Relaxed structures: Al

Films of Al with (001) faces were cut to different thicknesses. Each has the bulk's composition, and bare surfaces. The in-plane lattice was held at the bulk's, and all atoms relaxed.

The (001) surface of Al (Fm-3m), 4.0 Å film, relaxed in LDA:
2
Lattice="2.8166 0 0 0 2.8166 0 0 0 14.9916" pbc="T T F"
Al 1.408 1.408 6.465
Al 0 0 8.527

The (001) surface of Al (Fm-3m), 6.0 Å film, relaxed in LDA:
3
Lattice="2.8166 0 0 0 2.8166 0 0 0 16.9832" pbc="T T F"
Al 1.408 1.408 6.43
Al 0 0 8.492
Al 1.408 1.408 10.553

The (001) surface of Al (Fm-3m), 8.0 Å film, relaxed in LDA:
4
Lattice="2.8166 0 0 0 2.8166 0 0 0 18.9748" pbc="T T F"
Al 1.408 1.408 6.414
Al 0 0 8.449
Al 1.408 1.408 10.526
Al 0 0 12.561

The (001) surface of Al (Fm-3m), 10.0 Å film, relaxed in LDA:
5
Lattice="2.8166 0 0 0 2.8166 0 0 0 20.9664" pbc="T T F"
Al 1.408 1.408 6.42
Al 0 0 8.444
Al 1.408 1.408 10.483
Al 0 0 12.522
Al 1.408 1.408 14.547
